Relaxed structures: NaMg4Sc

A uniaxial stress strained NaMg4Sc along [111]. Positive strain is tensile. The atoms and the rest of the lattice relaxed, so that the only stress is the imposed one.

NaMg4Sc (F-43m), -2.4% uniaxial strain along [111], relaxed in PBEsol (VASP):
{"group": "R3m", "cell": {"a": 5.964, "c": 14.197}, "sites": [["Mg", "3a", 0, 0, 0.1243], ["Mg", "9b", 0.0026, 0.5013, 0.6252], ["Na", "3a", 0, 0, 0.5], ["Sc", "3a", 0, 0, 0.75]]}

NaMg4Sc (F-43m), -1.2% uniaxial strain along [111], relaxed in PBEsol (VASP):
{"group": "R3m", "cell": {"a": 5.95, "c": 14.372}, "sites": [["Mg", "3a", 0, 0, 0.8758], ["Mg", "9b", 0.1679, 0.3358, 0.7081], ["Na", "3a", 0, 0, 0.5], ["Sc", "3a", 0, 0, 0.25]]}

NaMg4Sc (F-43m), +1.2% uniaxial strain along [111], relaxed in PBEsol (VASP):
{"group": "R3m", "cell": {"a": 5.928, "c": 14.721}, "sites": [["Mg", "3a", 0, 0, 0.876], ["Mg", "9b", 0.1678, 0.3356, 0.708], ["Na", "3a", 0, 0, 0.5], ["Sc", "3a", 0, 0, 0.2501]]}

NaMg4Sc (F-43m), +2.4% uniaxial strain along [111], relaxed in PBEsol (VASP):
{"group": "R3m", "cell": {"a": 5.919, "c": 14.896}, "sites": [["Mg", "3a", 0, 0, 0.8761], ["Mg", "9b", 0.1678, 0.3355, 0.7079], ["Na", "3a", 0, 0, 0.5], ["Sc", "3a", 0, 0, 0.2503]]}

NaMg4Sc (F-43m), +2.4% uniaxial strain along [111], other dimensions held, relaxed in PBEsol (VASP):
{"group": "R3m", "cell": {"a": 5.939, "c": 14.896}, "sites": [["Mg", "3a", 0, 0, 0.8761], ["Mg", "9b", 0.1678, 0.3356, 0.7079], ["Na", "3a", 0, 0, 0.5], ["Sc", "3a", 0, 0, 0.2502]]}
